Relaxed structures from a DFT study of interstitial Ni in HfO2 (Pca21)

They can include metastable forms and reference structures, such as a clean host or a free molecule. Learned potentials proposed many of the starting structures, and made any amorphous part.

A periodic cell (Hf64NiO128), relaxed in r2SCAN:
193
Lattice="0 10.0601 10.1175 0 10.0601 -10.1175 -10.4923 10.0601 0" pbc="T T T"
O -1.233 10.192 -8.934
O -3.83 14.9 -8.851
O -6.453 15.287 -8.851
O -9.071 19.953 -8.871
O -1.919 12.926 -8.267
O -7.161 17.948 -8.299
Hf -0.147 8.858 -7.576
Hf -2.94 11.24 -7.581
Hf -5.43 13.941 -7.578
Hf -8.037 16.265 -7.578
Ni -0.434 11.48 -7.474
O -1.412 10.27 -6.357
O -4.036 14.911 -6.321
O -6.655 15.275 -6.322
O -9.187 19.799 -6.265
O -0.702 7.887 -5.775
O -3.344 12.24 -5.774
O -5.952 12.918 -5.78
O -8.551 17.223 -5.75
O -3.33 17.27 -5.778
O -5.943 17.943 -5.779
O -8.527 22.287 -5.757
O -0.677 13.041 -5.605
Hf -7.697 13.917 -5.053
Hf -2.438 8.889 -5.045
Hf -5.089 11.241 -5.033
Hf -2.448 13.927 -5.033
Hf -10.31 16.261 -5.049
Hf -5.07 16.263 -5.047
Hf -7.673 18.931 -5.043
Hf -10.257 21.305 -5.04
O -1.202 5.218 -3.789
O -3.827 9.874 -3.795
O -6.452 10.241 -3.792
O -1.199 10.254 -3.807
O -9.078 14.896 -3.787
O -3.839 14.909 -3.783
O -6.455 15.278 -3.788
O -1.219 15.305 -3.779
O -9.058 19.941 -3.772
O -3.827 19.937 -3.798
O -6.442 20.304 -3.788
O -9.07 24.973 -3.788
O -1.919 7.891 -3.252
O -7.155 12.911 -3.262
O -1.924 17.95 -3.252
O -4.548 12.231 -3.237
O -1.939 12.936 -3.207
O -9.787 17.267 -3.243
O -4.538 17.268 -3.247
O -7.156 17.938 -3.223
O -9.767 22.31 -3.22
O -7.153 22.984 -3.239
Hf -0.172 3.852 -2.522
Hf -2.788 6.202 -2.521
Hf -5.414 8.884 -2.519
Hf -0.166 8.897 -2.529
Hf -8.032 11.231 -2.544
Hf -2.794 11.237 -2.518
Hf -5.422 13.917 -2.514
Hf -0.179 13.923 -2.529
Hf -8.045 16.26 -2.517
Hf -2.796 16.265 -2.517
Hf -5.416 18.941 -2.52
Hf -8.035 21.304 -2.515
O -1.416 5.212 -1.258
O -4.036 9.872 -1.263
O -6.661 10.245 -1.266
O -1.413 10.249 -1.27
O -9.293 14.9 -1.252
O -4.045 14.9 -1.257
O -6.673 15.269 -1.255
O -1.417 15.278 -1.256
O -9.283 19.935 -1.257
O -4.036 19.932 -1.271
O -6.658 20.308 -1.262
O -9.286 24.963 -1.264
O -8.567 12.237 -0.767
O -0.721 2.835 -0.734
O -3.324 7.204 -0.716
O -5.947 7.884 -0.717
O -0.706 7.892 -0.722
O -3.329 12.229 -0.709
O -5.957 12.916 -0.71
O -0.7 12.921 -0.713
O -8.578 17.268 -0.716
O -3.336 17.252 -0.713
O -5.951 17.947 -0.707
O -0.712 17.938 -0.735
O -8.565 22.29 -0.7
O -3.333 22.286 -0.707
O -5.956 22.977 -0.723
O -8.57 27.321 -0.714
Hf -10.299 11.208 -0.071
Hf -2.443 3.847 0.01
Hf -5.067 6.203 0.005
Hf -7.687 8.882 0.009
Hf -2.448 8.89 0.005
Hf -5.075 11.235 0.01
Hf -7.701 13.905 0.026
Hf -2.449 13.913 0.006
Hf -10.317 16.275 0.006
Hf -5.078 16.259 0.014
Hf -2.455 18.936 -0.007
Hf -7.701 18.951 0.002
Hf -10.319 21.3 0.007
Hf -5.093 21.284 -0.02
Hf -7.698 23.979 0.009
Hf -10.319 26.321 0
O -1.209 5.227 1.267
O -3.829 9.872 1.265
O -6.451 10.244 1.267
O -1.208 10.251 1.259
O -9.061 14.949 1.275
O -3.824 14.902 1.27
O -6.448 15.274 1.276
O -1.202 15.278 1.266
O -9.078 19.934 1.265
O -3.878 19.909 1.256
O -6.468 20.317 1.265
O -9.074 24.962 1.266
O -9.676 12.389 1.653
O -4.541 7.206 1.808
O -1.918 7.894 1.814
O -4.535 12.233 1.814
O -7.142 12.903 1.824
O -1.914 12.919 1.813
O -9.788 17.274 1.82
O -4.546 17.255 1.826
O -1.91 17.936 1.807
O -7.166 17.955 1.809
O -9.789 22.293 1.816
O -4.58 22.308 1.79
O -7.171 22.991 1.82
O -9.767 27.321 1.8
Hf -2.806 6.218 2.533
Hf -5.416 8.894 2.535
Hf -0.172 8.896 2.535
Hf -2.794 11.238 2.532
Hf -5.412 13.912 2.541
Hf -0.171 13.918 2.534
Hf -8.028 16.279 2.544
Hf -2.79 16.264 2.537
Hf -5.435 18.937 2.531
Hf -8.045 21.3 2.533
Hf -0.158 3.963 2.583
Hf -8.052 11.217 2.563
O -1.409 5.263 3.797
O -4.028 9.873 3.794
O -6.632 10.259 3.797
O -1.413 10.254 3.786
O -9.261 14.928 3.811
O -4.031 14.909 3.8
O -6.653 15.285 3.802
O -1.41 15.283 3.797
O -9.283 19.939 3.789
O -4.06 19.937 3.799
O -6.667 20.31 3.795
O -9.282 24.953 3.795
O -3.323 12.236 4.342
O -0.704 12.922 4.341
O -8.575 17.276 4.346
O -3.325 17.275 4.349
O -5.954 17.944 4.34
O -8.571 22.295 4.345
O -0.697 7.903 4.353
O -5.932 12.933 4.358
Hf -2.449 8.894 5.057
Hf -5.07 11.236 5.062
Hf -7.678 13.926 5.079
Hf -2.447 13.919 5.062
Hf -10.318 16.282 5.084
Hf -5.064 16.267 5.066
Hf -7.696 18.949 5.064
Hf -10.32 21.297 5.055
O -1.209 10.251 6.307
O -3.823 14.906 6.328
O -6.446 15.283 6.328
O -9.079 19.932 6.311
O -4.539 12.235 6.876
O -1.918 12.917 6.866
O -9.781 17.265 6.876
O -4.536 17.264 6.877
O -7.16 17.947 6.873
O -9.789 22.288 6.867
Hf -0.183 8.882 7.574
Hf -2.797 11.239 7.587
Hf -5.412 13.919 7.595
Hf -8.036 16.266 7.601
O -1.414 10.237 8.817
O -9.273 19.913 8.826
O -4.032 14.899 8.858
O -6.656 15.279 8.857

A periodic cell (Hf64NiO128, charge -2), relaxed in r2SCAN:
193
Lattice="0 10.0601 10.1175 0 10.0601 -10.1175 -10.4923 10.0601 0" pbc="T T T"
O -1.202 10.219 -8.928
O -3.811 14.893 -8.86
O -6.439 15.277 -8.861
O -1.886 12.907 -8.308
O -7.148 17.938 -8.324
Ni -0.372 11.672 -7.828
Hf -0.165 8.937 -7.552
Hf -5.404 13.921 -7.601
Hf -8.039 16.278 -7.581
Hf -2.821 11.204 -7.515
O -1.536 10.047 -6.273
O -4.02 14.903 -6.329
O -6.636 15.272 -6.333
O -9.173 19.744 -6.276
O -0.701 7.824 -5.752
O -5.931 12.913 -5.812
O -3.32 17.257 -5.784
O -5.936 17.942 -5.792
O -3.29 12.23 -5.738
O -8.524 17.192 -5.74
O -8.527 22.27 -5.692
O -0.663 13.117 -5.515
Hf -10.352 21.311 -5.187
Hf -7.681 13.918 -5.075
Hf -5.069 16.261 -5.053
Hf -7.674 18.937 -5.06
Hf -2.489 8.809 -4.989
Hf -5.074 11.252 -5.045
Hf -2.447 13.957 -5.016
Hf -10.292 16.254 -5.048
O -1.197 5.205 -3.804
O -3.84 9.875 -3.782
O -6.437 10.216 -3.837
O -1.222 10.262 -3.806
O -9.052 14.873 -3.775
O -3.847 14.92 -3.776
O -6.451 15.272 -3.789
O -1.225 15.331 -3.774
O -9.086 19.93 -3.803
O -3.829 19.935 -3.806
O -6.455 20.301 -3.811
O -9.066 24.973 -3.784
O -7.121 12.878 -3.332
O -4.539 17.277 -3.258
O -1.931 17.952 -3.259
O -1.9 7.873 -3.204
O -4.55 12.229 -3.228
O -1.964 12.967 -3.173
O -9.782 17.252 -3.238
O -7.158 17.934 -3.22
O -9.785 22.299 -3.219
O -7.155 22.988 -3.22
Hf -0.152 8.91 -2.557
Hf -8.012 11.197 -2.639
Hf -8.07 21.299 -2.555
Hf -0.154 3.841 -2.546
Hf -2.785 6.178 -2.52
Hf -5.402 8.878 -2.538
Hf -2.782 11.239 -2.532
Hf -5.455 13.911 -2.487
Hf -0.174 13.911 -2.545
Hf -8.036 16.245 -2.494
Hf -2.804 16.271 -2.51
Hf -5.423 18.947 -2.526
O -1.42 5.206 -1.274
O -4.02 9.857 -1.27
O -6.643 10.236 -1.32
O -1.401 10.257 -1.275
O -4.056 14.898 -1.257
O -1.426 15.282 -1.257
O -9.278 19.94 -1.28
O -4.03 19.932 -1.269
O -6.655 20.314 -1.282
O -9.292 24.966 -1.263
O -9.331 14.9 -1.238
O -6.701 15.239 -1.239
O -8.539 12.229 -0.978
O -0.744 2.812 -0.818
O -0.701 17.934 -0.759
O -3.316 7.195 -0.721
O -5.936 7.867 -0.748
O -0.688 7.905 -0.713
O -3.32 12.227 -0.714
O -5.975 12.897 -0.68
O -0.69 12.925 -0.713
O -8.571 17.283 -0.724
O -3.336 17.26 -0.715
O -5.944 17.941 -0.718
O -8.561 22.291 -0.714
O -3.325 22.295 -0.733
O -5.937 22.981 -0.706
O -8.556 27.314 -0.713
Hf -10.231 11.238 -0.155
Hf -2.418 3.848 -0.004
Hf -5.063 6.202 0.005
Hf -7.672 8.896 -0.016
Hf -2.432 8.884 -0.014
Hf -5.066 11.22 -0.004
Hf -2.44 13.911 -0.008
Hf -5.097 16.239 0.013
Hf -10.305 16.284 0.021
Hf -2.436 18.938 -0.008
Hf -7.689 18.962 -0.022
Hf -10.31 21.3 -0.011
Hf -5.054 21.295 0
Hf -7.695 23.977 0
Hf -10.309 26.34 0.013
Hf -7.796 13.776 0.138
O -9.065 9.892 1.192
O -6.42 10.205 1.205
O -1.196 10.251 1.247
O -9.41 12.626 1.236
O -9.064 19.944 1.237
O -6.445 20.32 1.248
O -1.194 5.212 1.25
O -3.807 9.866 1.257
O -3.806 14.899 1.259
O -9.011 15.06 1.284
O -6.424 15.249 1.289
O -1.188 15.27 1.257
O -3.834 19.907 1.27
O -9.062 24.968 1.265
O -4.531 7.203 1.8
O -1.911 7.888 1.806
O -4.515 12.222 1.801
O -1.904 12.913 1.797
O -4.542 17.249 1.815
O -9.774 17.306 1.831
O -1.898 17.922 1.773
O -7.149 17.968 1.787
O -9.778 22.294 1.8
O -4.526 22.299 1.804
O -7.154 22.984 1.804
O -9.765 27.341 1.814
O -7.09 12.89 1.912
Hf -2.788 6.208 2.519
Hf -5.424 8.907 2.516
Hf -0.169 8.897 2.523
Hf -2.787 11.233 2.515
Hf -5.39 13.897 2.543
Hf -0.162 13.918 2.521
Hf -7.988 16.303 2.547
Hf -2.773 16.262 2.515
Hf -5.405 18.951 2.515
Hf -8.03 21.295 2.511
Hf -0.113 3.928 2.624
Hf -8.219 11.264 2.585
O -1.386 5.279 3.79
O -4.026 9.864 3.78
O -1.416 10.246 3.773
O -6.642 10.266 3.76
O -9.211 14.913 3.825
O -4.013 14.888 3.796
O -6.627 15.286 3.809
O -1.406 15.26 3.777
O -9.277 19.938 3.752
O -4.097 19.939 3.816
O -6.672 20.302 3.771
O -9.272 24.937 3.791
O -3.323 12.224 4.324
O -0.705 12.906 4.31
O -3.336 17.236 4.316
O -8.575 17.271 4.347
O -5.952 17.923 4.313
O -8.559 22.289 4.319
O -0.69 7.908 4.358
O -5.911 12.945 4.395
Hf -2.454 8.888 5.047
Hf -5.079 11.22 5.04
Hf -2.443 13.91 5.042
Hf -5.065 16.241 5.049
Hf -7.681 18.936 5.032
Hf -10.321 21.287 5.022
Hf -7.665 13.921 5.088
Hf -10.312 16.272 5.074
O -1.209 10.247 6.285
O -3.822 14.89 6.32
O -6.438 15.277 6.336
O -9.085 19.905 6.255
O -1.918 12.907 6.831
O -4.511 17.269 6.839
O -9.79 22.276 6.797
O -4.543 12.222 6.871
O -9.781 17.257 6.871
O -7.153 17.939 6.854
Hf -0.185 8.877 7.55
Hf -2.789 11.237 7.575
Hf -5.408 13.901 7.597
Hf -8.035 16.266 7.603
O -1.405 10.225 8.796
O -4.034 14.902 8.85
O -9.24 19.883 8.771
O -6.658 15.27 8.853

A periodic cell (Hf64NiO128, charge -1, atomic moments summing to 0.9 μB), relaxed in r2SCAN:
193
Lattice="0 10.0601 10.1175 0 10.0601 -10.1175 -10.4923 10.0601 0" pbc="T T T"
O -1.21 10.22 -8.915
O -3.817 14.892 -8.855
O -6.445 15.283 -8.859
O -9.075 19.952 -8.908
O -1.89 12.896 -8.279
O -7.157 17.943 -8.316
Ni -0.365 11.619 -7.714
Hf -0.151 8.903 -7.569
Hf -2.901 11.217 -7.559
Hf -5.421 13.932 -7.592
Hf -8.037 16.272 -7.579
O -1.472 10.181 -6.328
O -4.028 14.906 -6.328
O -6.644 15.272 -6.329
O -9.175 19.752 -6.267
O -0.702 7.864 -5.768
O -3.329 12.237 -5.767
O -5.947 12.917 -5.803
O -3.325 17.262 -5.783
O -5.942 17.943 -5.789
O -8.536 17.196 -5.743
O -8.517 22.285 -5.719
O -0.685 13.054 -5.592
Hf -7.693 13.918 -5.067
Hf -10.302 16.262 -5.051
Hf -5.07 16.263 -5.052
Hf -7.676 18.934 -5.057
Hf -10.292 21.297 -5.123
Hf -2.458 8.863 -5.031
Hf -5.088 11.252 -5.043
Hf -2.446 13.937 -5.032
O -1.203 5.214 -3.801
O -3.834 9.877 -3.796
O -6.446 10.226 -3.821
O -1.211 10.257 -3.814
O -9.068 14.884 -3.782
O -3.844 14.913 -3.782
O -6.454 15.277 -3.787
O -1.221 15.312 -3.783
O -9.073 19.939 -3.788
O -3.829 19.937 -3.804
O -6.45 20.3 -3.804
O -9.067 24.977 -3.786
O -7.137 12.89 -3.311
O -4.539 17.272 -3.256
O -1.928 17.948 -3.259
O -1.912 7.887 -3.237
O -4.552 12.231 -3.236
O -1.953 12.95 -3.197
O -9.788 17.26 -3.243
O -7.159 17.935 -3.222
O -9.774 22.31 -3.235
O -7.153 22.988 -3.23
Hf -8.02 11.212 -2.606
Hf -0.166 3.848 -2.541
Hf -2.786 6.195 -2.525
Hf -5.409 8.88 -2.532
Hf -0.16 8.906 -2.548
Hf -2.79 11.239 -2.53
Hf -5.448 13.91 -2.499
Hf -0.178 13.914 -2.542
Hf -8.046 16.249 -2.504
Hf -2.802 16.267 -2.518
Hf -5.419 18.944 -2.527
Hf -8.056 21.303 -2.54
O -1.423 5.211 -1.268
O -4.029 9.865 -1.271
O -6.651 10.24 -1.302
O -1.409 10.255 -1.279
O -4.058 14.903 -1.262
O -1.426 15.28 -1.261
O -9.283 19.941 -1.272
O -4.034 19.932 -1.272
O -6.658 20.311 -1.276
O -9.292 24.965 -1.266
O -9.324 14.896 -1.241
O -6.706 15.239 -1.239
O -8.55 12.229 -0.901
O -0.746 2.818 -0.796
O -3.322 7.201 -0.722
O -5.942 7.874 -0.737
O -0.7 7.899 -0.723
O -3.328 12.231 -0.718
O -5.97 12.906 -0.694
O -0.697 12.923 -0.719
O -8.578 17.279 -0.725
O -3.337 17.261 -0.716
O -5.952 17.942 -0.716
O -0.707 17.937 -0.748
O -8.568 22.294 -0.715
O -3.332 22.29 -0.719
O -5.949 22.98 -0.716
O -8.565 27.316 -0.712
Hf -10.263 11.227 -0.133
Hf -2.429 3.848 -0.003
Hf -5.065 6.203 0.001
Hf -7.678 8.893 -0.01
Hf -2.442 8.89 -0.01
Hf -5.076 11.225 0
Hf -2.447 13.914 -0.003
Hf -5.093 16.247 0.014
Hf -10.309 16.284 0.013
Hf -2.44 18.933 -0.006
Hf -7.702 18.961 -0.016
Hf -10.317 21.3 -0.004
Hf -5.081 21.29 -0.018
Hf -7.698 23.979 0.002
Hf -10.317 26.331 0.005
Hf -7.765 13.832 0.087
O -6.439 10.22 1.228
O -1.206 10.252 1.249
O -9.074 19.942 1.247
O -1.201 5.212 1.254
O -3.821 9.869 1.257
O -3.816 14.902 1.261
O -9.03 15.026 1.283
O -6.433 15.262 1.282
O -1.197 15.276 1.259
O -3.858 19.909 1.257
O -6.459 20.32 1.251
O -9.07 24.968 1.263
O -9.535 12.55 1.371
O -4.537 7.204 1.8
O -1.915 7.889 1.804
O -4.525 12.228 1.803
O -1.911 12.917 1.8
O -9.785 17.296 1.827
O -4.546 17.256 1.816
O -1.905 17.934 1.791
O -7.159 17.965 1.791
O -9.785 22.296 1.804
O -4.555 22.302 1.793
O -7.165 22.989 1.808
O -9.767 27.331 1.808
O -7.115 12.897 1.865
Hf -2.8 6.216 2.525
Hf -5.424 8.904 2.521
Hf -0.172 8.9 2.525
Hf -2.792 11.236 2.519
Hf -5.405 13.905 2.54
Hf -0.169 13.919 2.524
Hf -8.004 16.297 2.544
Hf -2.784 16.266 2.521
Hf -5.425 18.945 2.518
Hf -8.039 21.299 2.518
Hf -0.129 3.956 2.603
Hf -8.161 11.244 2.584
O -1.395 5.273 3.79
O -4.029 9.869 3.783
O -6.635 10.267 3.773
O -1.418 10.251 3.777
O -9.237 14.921 3.822
O -4.02 14.903 3.794
O -6.639 15.291 3.805
O -1.409 15.277 3.783
O -9.283 19.942 3.764
O -4.08 19.942 3.801
O -6.671 20.307 3.779
O -9.281 24.945 3.79
O -3.326 12.232 4.327
O -0.709 12.915 4.319
O -8.579 17.276 4.345
O -3.331 17.263 4.328
O -5.957 17.934 4.318
O -8.569 22.293 4.327
O -0.695 7.911 4.355
O -5.917 12.944 4.379
Hf -2.457 8.892 5.049
Hf -5.076 11.227 5.048
Hf -2.447 13.916 5.047
Hf -7.691 18.944 5.043
Hf -10.325 21.294 5.034
Hf -7.666 13.933 5.086
Hf -10.318 16.282 5.08
Hf -5.066 16.257 5.052
O -1.212 10.249 6.294
O -3.823 14.901 6.32
O -6.439 15.282 6.332
O -9.087 19.917 6.274
O -1.921 12.914 6.84
O -9.792 22.281 6.824
O -4.543 12.23 6.874
O -9.784 17.261 6.875
O -4.526 17.265 6.855
O -7.16 17.945 6.859
Hf -0.188 8.879 7.557
Hf -2.795 11.24 7.577
Hf -5.409 13.912 7.596
Hf -8.034 16.27 7.602
O -1.412 10.228 8.806
O -9.256 19.895 8.789
O -4.03 14.899 8.853
O -6.658 15.275 8.853

A periodic cell (Hf64NiO128, charge +1, atomic moments summing to 1 μB), relaxed in r2SCAN:
193
Lattice="0 10.0601 10.1175 0 10.0601 -10.1175 -10.4923 10.0601 0" pbc="T T T"
O -3.846 14.913 -8.855
O -6.466 15.3 -8.851
O -1.161 10.284 -8.829
O -9.066 19.985 -8.843
O -1.963 12.957 -8.29
O -7.17 17.964 -8.291
Hf -3.011 11.255 -7.568
Hf -5.446 13.957 -7.579
Hf -8.041 16.268 -7.579
Hf -0.155 8.834 -7.543
Ni -0.589 11.557 -7.355
O -1.491 10.208 -6.325
O -4.039 14.912 -6.322
O -6.66 15.286 -6.321
O -9.241 19.861 -6.263
O -0.71 7.872 -5.764
O -3.374 12.254 -5.775
O -5.966 12.923 -5.784
O -0.675 12.87 -5.832
O -8.568 17.244 -5.762
O -3.331 17.267 -5.775
O -5.946 17.947 -5.774
O -8.547 22.284 -5.761
Hf -7.701 13.918 -5.053
Hf -2.454 13.921 -5.06
Hf -2.465 8.871 -5.022
Hf -5.119 11.25 -5.019
Hf -10.315 16.251 -5.045
Hf -5.072 16.266 -5.046
Hf -7.676 18.931 -5.046
Hf -10.238 21.26 -4.952
O -1.208 5.218 -3.793
O -3.828 9.886 -3.789
O -6.46 10.241 -3.779
O -1.188 10.232 -3.782
O -9.078 14.899 -3.789
O -3.819 14.895 -3.8
O -6.451 15.276 -3.791
O -1.207 15.271 -3.805
O -9.041 19.938 -3.751
O -3.824 19.936 -3.791
O -6.438 20.303 -3.784
O -9.073 24.969 -3.792
O -7.153 12.909 -3.26
O -1.896 12.9 -3.289
O -7.152 22.981 -3.251
O -1.918 7.885 -3.239
O -4.542 12.238 -3.231
O -9.787 17.265 -3.24
O -4.534 17.258 -3.245
O -7.153 17.938 -3.238
O -1.912 17.942 -3.25
O -9.755 22.31 -3.224
Hf -0.176 3.859 -2.522
Hf -2.797 6.201 -2.52
Hf -5.421 8.883 -2.508
Hf -0.168 8.881 -2.5
Hf -8.034 11.233 -2.537
Hf -2.792 11.241 -2.518
Hf -5.42 13.924 -2.516
Hf -0.173 13.931 -2.52
Hf -8.039 16.261 -2.525
Hf -2.796 16.266 -2.526
Hf -5.408 18.937 -2.522
Hf -8.013 21.31 -2.493
O -1.414 5.222 -1.268
O -4.041 9.882 -1.259
O -6.664 10.255 -1.255
O -1.421 10.255 -1.259
O -9.286 14.907 -1.259
O -4.041 14.918 -1.266
O -6.669 15.28 -1.258
O -1.413 15.282 -1.272
O -4.033 19.933 -1.269
O -6.653 20.307 -1.258
O -9.284 24.967 -1.265
O -9.284 19.944 -1.249
O -0.72 2.857 -0.721
O -3.333 7.211 -0.717
O -5.955 7.896 -0.707
O -0.714 7.902 -0.711
O -8.572 12.243 -0.747
O -3.333 12.247 -0.725
O -5.959 12.928 -0.713
O -0.711 12.923 -0.728
O -8.581 17.281 -0.727
O -3.327 17.277 -0.717
O -5.955 17.955 -0.708
O -0.707 17.952 -0.715
O -8.573 22.298 -0.7
O -3.343 22.293 -0.709
O -5.968 22.975 -0.73
O -8.573 27.329 -0.711
Hf -10.29 11.235 -0.068
Hf -2.464 3.856 -0.001
Hf -5.073 6.208 0.001
Hf -7.695 8.891 0.018
Hf -2.462 8.899 0.012
Hf -5.077 11.245 0.008
Hf -7.696 13.919 0.011
Hf -2.454 13.923 0.009
Hf -10.312 16.294 -0.016
Hf -5.079 16.271 0.009
Hf -2.448 18.935 0.01
Hf -7.708 18.96 0.009
Hf -10.328 21.303 0.012
Hf -5.102 21.285 -0.027
Hf -7.703 23.985 0.011
Hf -10.316 26.325 0
O -1.229 5.276 1.243
O -3.836 9.884 1.267
O -6.449 10.257 1.274
O -1.214 10.259 1.268
O -3.832 14.912 1.264
O -9.075 14.952 1.263
O -6.456 15.284 1.269
O -1.211 15.29 1.26
O -9.087 19.94 1.273
O -3.867 19.92 1.257
O -6.471 20.322 1.267
O -9.085 24.973 1.264
O -9.725 12.377 1.717
O -4.549 7.213 1.811
O -1.933 7.909 1.825
O -4.537 12.245 1.81
O -7.157 12.917 1.815
O -1.92 12.927 1.808
O -9.796 17.272 1.818
O -4.546 17.268 1.816
O -7.176 17.958 1.807
O -1.911 17.958 1.81
O -9.797 22.3 1.816
O -4.609 22.32 1.78
O -7.187 23.005 1.824
O -9.776 27.329 1.805
Hf -0.157 4.037 2.5
Hf -2.82 6.232 2.53
Hf -5.415 8.9 2.54
Hf -0.179 8.898 2.537
Hf -2.797 11.244 2.538
Hf -5.415 13.922 2.537
Hf -0.178 13.925 2.535
Hf -8.03 16.289 2.545
Hf -2.8 16.268 2.535
Hf -5.45 18.939 2.536
Hf -8.052 21.307 2.54
Hf -8.013 11.236 2.557
O -1.41 5.226 3.787
O -4.035 9.879 3.798
O -6.647 10.255 3.799
O -1.42 10.258 3.8
O -9.285 14.928 3.8
O -4.04 14.916 3.793
O -6.665 15.281 3.798
O -1.419 15.284 3.792
O -9.3 19.944 3.797
O -4.111 19.957 3.807
O -6.693 20.31 3.806
O -9.284 24.961 3.793
O -0.707 7.896 4.35
O -3.33 12.242 4.342
O -5.944 12.925 4.345
O -0.71 12.925 4.342
O -8.58 17.276 4.345
O -3.339 17.281 4.336
O -5.971 17.941 4.334
O -8.585 22.298 4.352
Hf -2.453 8.895 5.062
Hf -5.069 11.238 5.071
Hf -7.685 13.921 5.073
Hf -2.451 13.922 5.064
Hf -10.315 16.293 5.086
Hf -5.077 16.27 5.066
Hf -7.709 18.953 5.07
Hf -10.329 21.302 5.069
O -1.212 10.249 6.331
O -3.832 14.908 6.323
O -6.451 15.281 6.326
O -9.084 19.933 6.324
O -4.536 12.235 6.878
O -1.919 12.92 6.87
O -9.786 17.264 6.881
O -4.539 17.273 6.868
O -7.164 17.948 6.876
O -9.791 22.289 6.884
Hf -0.179 8.885 7.589
Hf -2.795 11.239 7.597
Hf -5.415 13.922 7.594
Hf -8.032 16.268 7.601
O -9.276 19.924 8.845
O -1.407 10.252 8.867
O -4.038 14.905 8.853
O -6.657 15.284 8.856
